Relaxed structures: Ca2CoAg

Biaxial strain was applied to Ca2CoAg in the (001) plane. Positive strain is tensile. Indices refer to the conventional cell of the ordered crystal (P4/mmm). The atoms and the rest of the lattice relaxed, so that the only stress is the imposed one.

Ca2CoAg (P4/mmm), -2% biaxial strain in the (001) plane, spin-polarized, relaxed in PBEsol (VASP):
{"group": "P4/mmm", "cell": {"a": 3.372, "c": 7.371}, "sites": [["Ag", "1a", 0, 0, 0], ["Ca", "2h", 0.5, 0.5, 0.2779], ["Co", "1b", 0, 0, 0.5]]}

Ca2CoAg (P4/mmm), -1% biaxial strain in the (001) plane, spin-polarized, relaxed in PBEsol (VASP):
{"group": "P4/mmm", "cell": {"a": 3.407, "c": 7.298}, "sites": [["Ag", "1a", 0, 0, 0], ["Ca", "2h", 0.5, 0.5, 0.276], ["Co", "1b", 0, 0, 0.5]]}

Ca2CoAg (P4/mmm), +1% biaxial strain in the (001) plane, spin-polarized, relaxed in PBEsol (VASP):
{"group": "P4/mmm", "cell": {"a": 3.475, "c": 7.117}, "sites": [["Ag", "1a", 0, 0, 0], ["Ca", "2h", 0.5, 0.5, 0.2738], ["Co", "1b", 0, 0, 0.5]]}

Ca2CoAg (P4/mmm), +2% biaxial strain in the (001) plane, spin-polarized, relaxed in PBEsol (VASP):
{"group": "P4/mmm", "cell": {"a": 3.51, "c": 7.03}, "sites": [["Ag", "1a", 0, 0, 0], ["Ca", "2h", 0.5, 0.5, 0.2728], ["Co", "1b", 0, 0, 0.5]]}

Ca2CoAg (P4/mmm), +2% biaxial strain in the (001) plane, other dimensions held, spin-polarized, relaxed in PBEsol (VASP):
{"group": "P4/mmm", "cell": {"a": 3.51, "c": 7.21}, "sites": [["Ag", "1a", 0, 0, 0], ["Ca", "2h", 0.5, 0.5, 0.2739], ["Co", "1b", 0, 0, 0.5]]}
